Relaxed structures: V5CrMn6

In V5CrMn6, every V atom was replaced by Ti, Nb, Hf or Ta. Each began in the structure of V5CrMn6, and the atoms and the lattice relaxed within its symmetry.

V5CrMn6 (Immm), relaxed in PBEsol (GPAW):
{"group": "Immm", "cell": {"a": 4.011, "b": 5.672, "c": 12.028}, "sites": [["Cr", "2d", 0, 0.5, 0], ["Mn", "4h", 0, 0.2486, 0.5], ["Mn", "8l", 0, 0.2508, 0.1657], ["V", "2a", 0, 0, 0], ["V", "4i", 0, 0, 0.335], ["V", "4j", 0, 0.5, 0.3327]]}

Ti5CrMn6 (Immm), relaxed in PBEsol (GPAW):
{"group": "Immm", "cell": {"a": 4.126, "b": 5.832, "c": 12.343}, "sites": [["Cr", "2d", 0, 0.5, 0], ["Mn", "4h", 0, 0.2407, 0.5], ["Mn", "8l", 0, 0.2551, 0.1623], ["Ti", "2a", 0, 0, 0], ["Ti", "4i", 0, 0, 0.3341], ["Ti", "4j", 0, 0.5, 0.3335]]}

Nb5CrMn6 (Immm), relaxed in PBEsol (GPAW):
{"group": "Immm", "cell": {"a": 4.224, "b": 5.997, "c": 12.706}, "sites": [["Cr", "2d", 0, 0.5, 0], ["Mn", "4h", 0, 0.2458, 0.5], ["Mn", "8l", 0, 0.253, 0.1636], ["Nb", "2a", 0, 0, 0], ["Nb", "4i", 0, 0, 0.3389], ["Nb", "4j", 0, 0.5, 0.3319]]}

Hf5CrMn6 (Immm), spin-polarized, relaxed in PBEsol (GPAW) (doubtful):
{"group": "Immm", "cell": {"a": 4.348, "b": 6.172, "c": 13.048}, "sites": [["Cr", "2d", 0, 0.5, 0], ["Hf", "2a", 0, 0, 0], ["Hf", "4i", 0, 0, 0.3355], ["Hf", "4j", 0, 0.5, 0.3332], ["Mn", "4h", 0, 0.2354, 0.5], ["Mn", "8l", 0, 0.2587, 0.1594]]}

Ta5CrMn6 (Immm), relaxed in PBEsol (GPAW):
{"group": "Immm", "cell": {"a": 4.236, "b": 6.0, "c": 12.707}, "sites": [["Cr", "2d", 0, 0.5, 0], ["Mn", "4h", 0, 0.2459, 0.5], ["Mn", "8l", 0, 0.2528, 0.1639], ["Ta", "2a", 0, 0, 0], ["Ta", "4i", 0, 0, 0.3379], ["Ta", "4j", 0, 0.5, 0.3324]]}

Ti5CrMn6 (Immm), held on the lattice of V5CrMn6, relaxed in r2SCAN (VASP):
{"group": "Immm", "cell": {"a": 4.027, "b": 5.687, "c": 12.062}, "sites": [["Cr", "2d", 0, 0.5, 0], ["Mn", "4h", 0, 0.2407, 0.5], ["Mn", "8l", 0, 0.2549, 0.1623], ["Ti", "2a", 0, 0, 0], ["Ti", "4i", 0, 0, 0.3337], ["Ti", "4j", 0, 0.5, 0.3334]]}

Ti5CrMn6 (Immm), held on the lattice of V5CrMn6, relaxed in PBEsol (GPAW):
{"group": "Immm", "cell": {"a": 4.011, "b": 5.672, "c": 12.027}, "sites": [["Cr", "2d", 0, 0.5, 0], ["Mn", "4h", 0, 0.2421, 0.5], ["Mn", "8l", 0, 0.2542, 0.1629], ["Ti", "2a", 0, 0, 0], ["Ti", "4i", 0, 0, 0.334], ["Ti", "4j", 0, 0.5, 0.3333]]}
